Relaxed structures: MgTiFe4

In MgTiFe4, one Mg atom in 4 was replaced by Mn, Zn or Ag. All runs used one cell of 24 atoms, in which the atoms and the lattice relaxed.

Mn substituting for Mg in MgTiFe4 (F-43m), 1 in 4, spin-polarized, relaxed in r2SCAN (doubtful):
{"group": "P-43m", "cell": {"a": 6.86}, "sites": [["Fe", "4e", 0.3761, 0.3761, 0.3761], ["Fe", "12i", 0.1241, 0.1241, 0.3719], ["Mg", "3c", 0, 0.5, 0.5], ["Mn", "1a", 0, 0, 0], ["Ti", "4e", 0.2449, 0.2449, 0.7551]]}

Mn substituting for Mg in MgTiFe4 (F-43m), 1 in 4, spin-polarized, relaxed in PBEsol (doubtful):
{"group": "P-43m", "cell": {"a": 6.654}, "sites": [["Fe", "4e", 0.3748, 0.3748, 0.3748], ["Fe", "12i", 0.1244, 0.1244, 0.3729], ["Mg", "3c", 0, 0.5, 0.5], ["Mn", "1a", 0, 0, 0], ["Ti", "4e", 0.2465, 0.2465, 0.7535]]}

Zn substituting for Mg in MgTiFe4 (F-43m), 1 in 4, spin-polarized, relaxed in r2SCAN (doubtful):
{"group": "P-43m", "cell": {"a": 6.857}, "sites": [["Fe", "4e", 0.3747, 0.3747, 0.3747], ["Fe", "12i", 0.1238, 0.1238, 0.3738], ["Mg", "3c", 0, 0.5, 0.5], ["Ti", "4e", 0.2476, 0.2476, 0.7524], ["Zn", "1a", 0, 0, 0]]}

Zn substituting for Mg in MgTiFe4 (F-43m), 1 in 4, spin-polarized, relaxed in PBEsol (doubtful):
{"group": "P-43m", "cell": {"a": 6.651}, "sites": [["Fe", "4e", 0.3746, 0.3746, 0.3746], ["Fe", "12i", 0.1244, 0.1244, 0.3725], ["Mg", "3c", 0, 0.5, 0.5], ["Ti", "4e", 0.247, 0.247, 0.753], ["Zn", "1a", 0, 0, 0]]}

Ag substituting for Mg in MgTiFe4 (F-43m), 1 in 4, spin-polarized, relaxed in r2SCAN (doubtful):
{"group": "P-43m", "cell": {"a": 6.887}, "sites": [["Ag", "1a", 0, 0, 0], ["Fe", "4e", 0.3743, 0.3743, 0.3743], ["Fe", "12i", 0.1256, 0.1256, 0.3786], ["Mg", "3c", 0, 0.5, 0.5], ["Ti", "4e", 0.2498, 0.2498, 0.7502]]}

Ag substituting for Mg in MgTiFe4 (F-43m), 1 in 4, spin-polarized, relaxed in PBEsol (doubtful):
{"group": "P-43m", "cell": {"a": 6.673}, "sites": [["Ag", "1a", 0, 0, 0], ["Fe", "4e", 0.3746, 0.3746, 0.3746], ["Fe", "12i", 0.126, 0.126, 0.3756], ["Mg", "3c", 0, 0.5, 0.5], ["Ti", "4e", 0.2484, 0.2484, 0.7516]]}
